Relaxed structures: CuVO3

Biaxial strain was applied to CuVO3 in the (001) plane. Positive strain is tensile. The atoms and the rest of the lattice relaxed, so that the only stress is the imposed one.

CuVO3 (Im-3), unstable to distortion according to a learned potential, relaxed in r2SCAN (VASP):
{"group": "Im-3", "cell": {"a": 7.213}, "sites": [["Cu", "2a", 0, 0, 0], ["Cu", "6b", 0, 0, 0.5], ["O", "24g", 0, 0.3019, 0.1851], ["V", "8c", 0.25, 0.25, 0.25]]}

CuVO3 (Im-3), unstable to distortion according to a learned potential, relaxed in PBEsol (Quantum ESPRESSO):
{"group": "Im-3", "cell": {"a": 7.184}, "sites": [["Cu", "2a", 0, 0, 0], ["Cu", "6b", 0, 0, 0.5], ["O", "24g", 0, 0.3025, 0.1841], ["V", "8c", 0.25, 0.25, 0.25]]}

CuVO3 (Im-3), -1% biaxial strain in the (001) plane, relaxed in r2SCAN (VASP):
{"group": "Immm", "cell": {"a": 7.141, "b": 7.141, "c": 7.264}, "sites": [["Cu", "2a", 0, 0, 0], ["Cu", "2b", 0, 0.5, 0.5], ["Cu", "2c", 0, 0, 0.5], ["Cu", "2d", 0, 0.5, 0], ["O", "8l", 0, 0.3035, 0.1854], ["O", "8m", 0.1842, 0, 0.3023], ["O", "8n", 0.1995, 0.3152, 0.5], ["V", "8k", 0.25, 0.25, 0.25]]}

CuVO3 (Im-3), -1% biaxial strain in the (001) plane, relaxed in PBEsol (Quantum ESPRESSO):
{"group": "Immm", "cell": {"a": 7.112, "b": 7.112, "c": 7.237}, "sites": [["Cu", "2a", 0, 0, 0], ["Cu", "2b", 0, 0.5, 0.5], ["Cu", "2c", 0, 0, 0.5], ["Cu", "2d", 0, 0.5, 0], ["O", "8l", 0, 0.3042, 0.1845], ["O", "8m", 0.1831, 0, 0.3029], ["O", "8n", 0.1994, 0.3163, 0.5], ["V", "8k", 0.25, 0.25, 0.25]]}

CuVO3 (Im-3), -2% biaxial strain in the (001) plane, relaxed in r2SCAN (VASP):
{"group": "Immm", "cell": {"a": 7.069, "b": 7.069, "c": 7.319}, "sites": [["Cu", "2a", 0, 0, 0], ["Cu", "2b", 0, 0.5, 0.5], ["Cu", "2c", 0, 0, 0.5], ["Cu", "2d", 0, 0.5, 0], ["O", "8l", 0, 0.3053, 0.1858], ["O", "8m", 0.183, 0, 0.3025], ["O", "8n", 0.2012, 0.3155, 0.5], ["V", "8k", 0.25, 0.25, 0.25]]}

CuVO3 (Im-3), -2% biaxial strain in the (001) plane, relaxed in PBEsol (Quantum ESPRESSO):
{"group": "Immm", "cell": {"a": 7.04, "b": 7.04, "c": 7.295}, "sites": [["Cu", "2a", 0, 0, 0], ["Cu", "2b", 0, 0.5, 0.5], ["Cu", "2c", 0, 0, 0.5], ["Cu", "2d", 0, 0.5, 0], ["O", "8l", 0, 0.3062, 0.1851], ["O", "8m", 0.1819, 0, 0.3032], ["O", "8n", 0.2015, 0.3166, 0.5], ["V", "8k", 0.25, 0.25, 0.25]]}

CuVO3 (Im-3), -3% biaxial strain in the (001) plane, relaxed in r2SCAN (VASP):
{"group": "Immm", "cell": {"a": 6.997, "b": 6.997, "c": 7.38}, "sites": [["Cu", "2a", 0, 0, 0], ["Cu", "2b", 0, 0.5, 0.5], ["Cu", "2c", 0, 0, 0.5], ["Cu", "2d", 0, 0.5, 0], ["O", "8l", 0, 0.3073, 0.1864], ["O", "8m", 0.1816, 0, 0.3028], ["O", "8n", 0.2032, 0.3157, 0.5], ["V", "8k", 0.25, 0.25, 0.25]]}

CuVO3 (Im-3), -3% biaxial strain in the (001) plane, relaxed in PBEsol (Quantum ESPRESSO):
{"group": "Immm", "cell": {"a": 6.968, "b": 6.968, "c": 7.359}, "sites": [["Cu", "2a", 0, 0, 0], ["Cu", "2b", 0, 0.5, 0.5], ["Cu", "2c", 0, 0, 0.5], ["Cu", "2d", 0, 0.5, 0], ["O", "8l", 0, 0.3084, 0.1859], ["O", "8m", 0.1805, 0, 0.3036], ["O", "8n", 0.2039, 0.317, 0.5], ["V", "8k", 0.25, 0.25, 0.25]]}

CuVO3 (Im-3), -3% biaxial strain in the (001) plane, other dimensions held, relaxed in r2SCAN (VASP):
{"group": "Immm", "cell": {"a": 6.997, "b": 6.997, "c": 7.213}, "sites": [["Cu", "2a", 0, 0, 0], ["Cu", "2b", 0, 0.5, 0.5], ["Cu", "2c", 0, 0, 0.5], ["Cu", "2d", 0, 0.5, 0], ["O", "8l", 0, 0.3056, 0.1852], ["O", "8m", 0.1822, 0, 0.3026], ["O", "8n", 0.201, 0.3158, 0.5], ["V", "8k", 0.25, 0.25, 0.25]]}

CuVO3 (Im-3), -3% biaxial strain in the (001) plane, other dimensions held, relaxed in PBEsol (Quantum ESPRESSO):
{"group": "Immm", "cell": {"a": 6.968, "b": 6.968, "c": 7.184}, "sites": [["Cu", "2a", 0, 0, 0], ["Cu", "2b", 0, 0.5, 0.5], ["Cu", "2c", 0, 0, 0.5], ["Cu", "2d", 0, 0.5, 0], ["O", "8l", 0, 0.3063, 0.1844], ["O", "8m", 0.1812, 0, 0.3032], ["O", "8n", 0.2013, 0.3169, 0.5], ["V", "8k", 0.25, 0.25, 0.25]]}
